Crystal record: Cu2MoO4 (Fd-3m)

The starting structure is a calculated one from the Open Quantum Materials Database.

Method
Structure relaxed by HSE06 in the program VASP. Also run on that structure: RPA@r2SCAN (VASP). Relaxed separately: r2SCAN (VASP).

Computing times, on virtual CPUs of a shared AMD EPYC server
Method | k-points | One run
HSE06 (VASP) | 3×3×3 | 12 min on 16 CPUs
r2SCAN (VASP) | 5×5×5 | 5.5 min on 2 CPUs
LAK (VASP) | 5×5×5 | 5.6 min on 4 CPUs
MGGAC (VASP) | 5×5×5 | 8.6 min on 1 CPU
LC-ωPBE (VASP) | 3×3×3 | 6.9 min on 16 CPUs
RPA@r2SCAN (VASP) | n/a | 90 min on 16 CPUs
One run is the wall time to compute the 14-atom cell from scratch, at fixed geometry with those k-points, plus any analysis of its bands, orbitals and charges, which differs between methods. Semilocal runs correct the energies, forces and stresses of HSE06 (VASP) for a coarse k-mesh, and a single run's time leaves them out. The RPA's time for a cell covers about twenty starts of its program, on the primitive cell and several k-meshes, which count as one run.

A machine-learned potential finds that this structure, once disturbed, distorts and gains at least 89 meV per atom. The RPA's numerical error is about 5 meV per atom in a crystal with a clear gap and 15 in one without, or at times three times that, so it doesn't resolve smaller differences. The HSE06 k-mesh is coarse, which can put its gap about 0.05 eV off.

Properties
Band gap (eV): HSE06 gives 2.54, r2SCAN gives 1.02
Formation energy (eV/atom): HSE06 gives −1.221, r2SCAN gives −1.357, RPA@r2SCAN gives −1.216
Volume per atom (Å³): HSE06 gives 11.86, r2SCAN gives 11.29
Harmonic-mean electron mass (m_e): r2SCAN gives 1.245

In HSE06 the conduction edge is mainly Mo d. LC-ωPBE typically makes a semiconductor's gap 4.5 eV too wide. The hybrid LC-ωPBE in the program VASP disagrees on the band gap, giving 7.52 eV. LDA in the program GPAW disagrees on the harmonic-mean electron mass, giving 1.782 m_e.

Stability
At 0 K, the machine-learned potential SevenNet-l3i5 finds it unstable against strain.

Structure
The crystal is cubic (Fd-3m). Its primitive cell in extended XYZ format, in Å:
14
Lattice="0 4.3628 4.3628 4.3628 0 4.3628 4.3628 4.3628 0" pbc="T T T"
O 7.7 7.7 7.7
O 3.207 3.207 3.207
O 3.207 5.519 5.519
O 7.7 5.388 5.388
O 5.388 5.388 7.7
O 5.519 5.519 3.207
O 5.519 3.207 5.519
O 5.388 7.7 5.388
Cu 5.453 5.453 5.453
Cu 5.453 3.272 3.272
Cu 3.272 3.272 5.453
Cu 3.272 5.453 3.272
Mo 0 0 0
Mo 2.181 2.181 2.181